V3PdCu3Zn (P4mm)

The starting structure is that of AuCu3 (Pm-3m), with Au replaced by equal parts of Pd and Zn and half of the Cu replaced by V in one ordered arrangement.

How was it computed?
The geometry is from PBEsol (VASP, 500 eV cutoff) under symmetry constraints. Values from the machine-learned potential PET-MAD-S 1.6 and revPBE (GPAW) follow a separate relaxation.

Computing times, on virtual CPUs of a shared server
Method | k-points | One run
PBEsol (VASP) | 11×11×6 | not given
revPBE (GPAW) | 11×11×6 | 2.4 min on 6 CPUs
SCAN (VASP) | 11×11×6 | not given
PET-MAD-S 1.6 | n/a | under 1 s on 1 CPU
One run is the wall time to compute the 8-atom cell from scratch, at fixed geometry with those k-points, plus any analysis of its bands, orbitals and charges, which differs between methods.

The density of states is a broadened average over interpolated bands, and can be 20% or more from the value at the Fermi level itself.

What does the calculation predict?
Property | PBEsol | PET-MAD-S 1.6 | revPBE
Formation energy (eV/atom) | −0.041 | −0.043 | −0.038
Volume per atom (Å³) | 12.66 | 12.88 | 13.59
Bulk modulus (GPa) | n/a | 151 | n/a
Density of states at E_F (states/eV per atom) | 0.66 | n/a | 0.69

It has no band gap in PBEsol, and the states at the Fermi level are mainly V d.

What is known of its stability?
At 0 K, PET-MAD-S 1.6 finds no imaginary vibration in a supercell of 32 atoms.

Where are the atoms?
The crystal is tetragonal (P4mm). Its primitive cell in extended XYZ format, in Å:
8
Lattice="3.6998 0 0 0 3.6998 0 0 0 7.3961" pbc="T T T"
V 1.85 1.85 7.347
V 1.85 0 5.582
V 0 1.85 5.582
Cu 1.85 0 1.831
Cu 0 1.85 1.831
Cu 1.85 1.85 3.641
Zn 0 0 0.101
Pd 0 0 3.67